Trigonal Ru5IrNi3 from first principles

This crystal was derived from Ir2Ni (P-3m1) by replacing 83.3% of the Ir by Co in an ordered pattern, then replacing Co by Ru.

Method
Structure relaxed by r2SCAN in our DFT code. Relaxed separately: the hybrid HSE06 (our DFT code) and PBEsol (our DFT code).

Computing times, on virtual CPUs of a shared AMD EPYC server
Method | k-points | One run
r2SCAN (our DFT code) | 8×8×5 | 78 s on 1 CPU
PBEsol (our DFT code) | 8×8×5 | 37 s on 1 CPU
TASK (VASP) | 8×8×5 | not given
r2SCAN+rVV10 (our DFT code) | 8×8×5 | 57 s on 1 CPU
HSE06 (our DFT code) | 8×8×5 | 74 s on 8 CPUs
PBEsol+DMFT (w2dynamics) | 10×10×6 | not given
One run is the wall time to compute the 9-atom cell from scratch, at fixed geometry with those k-points, plus any analysis of its bands, orbitals and charges, which differs between methods. DMFT's k-points and times are for primitive cells, which can have fewer atoms, and one run covers its bands and all the iterations of its loop.

The properties listed below are for a state with no moment on Ni. HSE06 tends to make a metal's bands too wide and its moments too large, so a GGA is often nearer to measurement. The density of states is a broadened average over interpolated bands, and can be 20% or more from the value at the Fermi level itself.

Structure
The crystal is trigonal (P31m). Its primitive cell in POSCAR format:
Ru5IrNi3
1.0
3.9715 -2.2929 0
-3.9715 -2.2929 0
0 0 -6.3225
Ni Ru Ir
3 5 1
Direct
0.0025 0.0025 0.9991
0.3308 0.6667 0.9991
0.6667 0.3308 0.9991
0.3333 0 0.3347
0 0.3333 0.3347
0.0015 0.6667 0.6687
0.3318 0.3318 0.6687
0.6667 0.0015 0.6687
0.6667 0.6667 0.3273

Properties
Formation energy (eV/atom): r2SCAN gives 0.142, HSE06 gives 0.222, PBEsol gives 0.118
Volume per atom (Å³): r2SCAN gives 12.79, HSE06 gives 12.63, PBEsol gives 12.65
Bulk modulus (GPa): PBEsol gives 298
Density of states at E_F (states/eV per atom): r2SCAN gives 1.35, HSE06 gives 0.91, PBEsol gives 1.40
Shear modulus (GPa): PBEsol gives 158
Debye temperature from elasticity (K): PBEsol gives 501

It has no band gap in r2SCAN, and the states at the Fermi level are mainly Ru d and Ni d. It has none in HSE06 either. Dynamical mean-field theory (PBEsol+DMFT in w2dynamics; U = 8.5 eV and J = 0.93 eV on Ni d; U = 4.7 eV and J = 0.62 eV on Ru d) describes the paramagnet at 600 K. Such results depend on U and J. The paramagnet is a Fermi liquid. It has a mass enhancement of 1.4 and no large unscreened d moment.

Stability
At 0 K, r2SCAN finds no imaginary vibration at the zone centre. In r2SCAN it is unstable against its elements.